Relaxed structures: FeCoNi

In FeCoNi, every Ni atom was replaced by Mn, Pd or Au. Each began in the structure of FeCoNi, and the atoms and the lattice relaxed within its symmetry.

FeCoPd (Pmm2), held on the lattice of FeCoNi, spin-polarized, relaxed in PBEsol (Quantum ESPRESSO):
{"group": "Pmm2", "cell": {"a": 2.469, "b": 3.484, "c": 7.444}, "sites": [["Co", "1a", 0, 0, 0.6696], ["Co", "1d", 0.5, 0.5, 0.817], ["Fe", "1d", 0.5, 0.5, 0.1649], ["Fe", "1d", 0.5, 0.5, 0.516], ["Pd", "1a", 0, 0, 0.3402], ["Pd", "1a", 0, 0, 0.9924]]}
